Crystal record: Lu3Au5 (P-62m)

This crystal was derived from Y3Au5 (P-62m) by replacing Y by Lu.

Method
Structure relaxed by PBEsol in our DFT code. Relaxed separately: the hybrid HSE06 (our DFT code), the machine-learned potential PET-OMAD-S and r2SCAN (our DFT code).

Computing times, on virtual CPUs of a shared AMD EPYC server
Method | k-points | One run
PBEsol (our DFT code) | 6×6×10 | 1.8 min on 1 CPU
r2SCAN (our DFT code) | 6×6×10 | 86 s on 1 CPU
OFR2 (VASP) | 6×6×10 | not given
HSE06 (our DFT code) | 5×5×8 | 83 s on 8 CPUs
PET-OMAD-S | n/a | under 1 s on 1 CPU
One run is the wall time to compute the 8-atom cell from scratch, at fixed geometry with those k-points, plus any analysis of its bands, orbitals and charges, which differs between methods.

A machine-learned potential finds that this structure, once disturbed, distorts and gains at least 11 meV per atom. HSE06 tends to make a metal's bands too wide and its moments too large, so a GGA is often nearer to measurement. The density of states is a broadened average over interpolated bands, and can be 20% or more from the value at the Fermi level itself.

Structure
{"space_group": "P-62m (No. 189)", "abc_angstrom": [7.25, 7.25, 3.598], "angles": [90, 90, 120], "sites": [["Lu", "3f", 0, 0.6171, 0], ["Au", "2d", 0.3333, 0.6667, 0.5], ["Au", "3g", 0, 0.23, 0.5]]}

Properties
Property | Method and value
Formation energy (eV/atom) | PBEsol gives −0.793, HSE06 gives −0.815, PET-OMAD-S gives −0.740, r2SCAN gives −0.860
Volume per atom (Å³) | PBEsol gives 20.47, HSE06 gives 21.31, PET-OMAD-S gives 20.60, r2SCAN gives 20.97
Bulk modulus (GPa) | PBEsol gives 113, PET-OMAD-S gives 101, r2SCAN gives 110
Density of states within 0.4 eV of E_F (states/eV per atom) | PBEsol gives 0.52, HSE06 gives 0.40, r2SCAN gives 0.49
Shear modulus (GPa) | PBEsol gives 43, PET-OMAD-S gives 40, r2SCAN gives 40
Debye temperature from elasticity (K) | PBEsol gives 204, PET-OMAD-S gives 198, r2SCAN gives 198

It has no band gap in PBEsol. It has none in HSE06 either.

Stability
At 0 K, PBEsol finds no imaginary vibration at the zone centre, though PET-OMAD-S finds a vibration that is very soft or unstable.